Computed properties of TlGa3Al2Sb6 (P3m1)

TlGa3Al2Sb6 was derived from InGa3Al2P6 (P3m1; itself made from AlP by substitution) by replacing In by Tl, then replacing P by Sb.

r2SCAN: meta-GGA DFT (our DFT code), gave the structure
HSE06: hybrid DFT (VASP), relaxed for itself
PBEsol: plane-wave DFT (our DFT code), relaxed for itself

Computing times, on virtual CPUs of a shared AMD EPYC server
Method | k-points | One run
r2SCAN (our DFT code) | 7×7×1 | 48 s on 1 CPU
r2SCAN (VASP) | 7×7×1 | not given
PBEsol (our DFT code) | 7×7×1 | 28 s on 1 CPU
HLE17 (VASP) | 7×7×1 | not given
r2SCAN+rVV10 (VASP) | 7×7×1 | not given
HISS (our DFT code) | 4×4×1 | 99 s on 2 CPUs
HSE06 (VASP) | 4×4×1 | not given
One run is the wall time to compute the 12-atom cell from scratch, at fixed geometry with those k-points, plus any analysis of its bands, orbitals and charges, which differs between methods. Semilocal runs correct the energies, forces and stresses of HISS (our DFT code) and HSE06 (VASP) for a coarse k-mesh, and a single run's time leaves them out.

Spin-orbit coupling is left out of the properties listed below, though the crystal holds Sb and Tl. The HSE06 k-mesh is coarse, which can put its gap about 0.1 eV off.

data_TlGa3Al2Sb6
_symmetry_space_group_name_H-M 'P3m1'
_symmetry_Int_Tables_number 156
_cell_length_a 4.392
_cell_length_b 4.392
_cell_length_c 21.807
_cell_angle_alpha 90
_cell_angle_beta 90
_cell_angle_gamma 120
loop_
_atom_site_label
_atom_site_fract_x
_atom_site_fract_y
_atom_site_fract_z
Al1 0 0 0.9929
Al2 0.3333 0.6667 0.829
Sb1 0 0 0.1153
Sb2 0.3333 0.6667 0.3015
Sb3 0 0 0.4636
Sb4 0.3333 0.6667 0.6261
Sb5 0 0 0.7885
Sb6 0.3333 0.6667 0.9523
Ga1 0 0 0.341
Ga2 0.3333 0.6667 0.5037
Ga3 0 0 0.6659
Tl1 0.3333 0.6667 0.1703

Band gap (eV): r2SCAN gives 0.00, HSE06 gives 0.23, PBEsol gives 0.00
Formation energy (eV/atom): r2SCAN gives −0.157, HSE06 gives −0.177, PBEsol gives −0.041
Volume per atom (Å³): r2SCAN gives 30.36, HSE06 gives 30.29, PBEsol gives 30.02
Bulk modulus (GPa): PBEsol gives 49

It has no band gap in r2SCAN. The hybrid HISS in our DFT code disagrees on the band gap, giving 0.48 eV.

At 0 K, r2SCAN finds no imaginary vibration at the zone centre.